Relaxed structures: InSb

The crystal structure of InSb was changed from zinc blende to NiAs type or Cmc21. The composition was held, and the atoms and the lattice relaxed within each structure's symmetry.

InSb (P63/mmc), relaxed in PBEsol (Quantum ESPRESSO):
{"group": "P6_3/mmc", "cell": {"a": 4.175, "c": 7.343}, "sites": [["In", "2a", 0, 0, 0], ["Sb", "2c", "1/3", "2/3", 0.25]]}
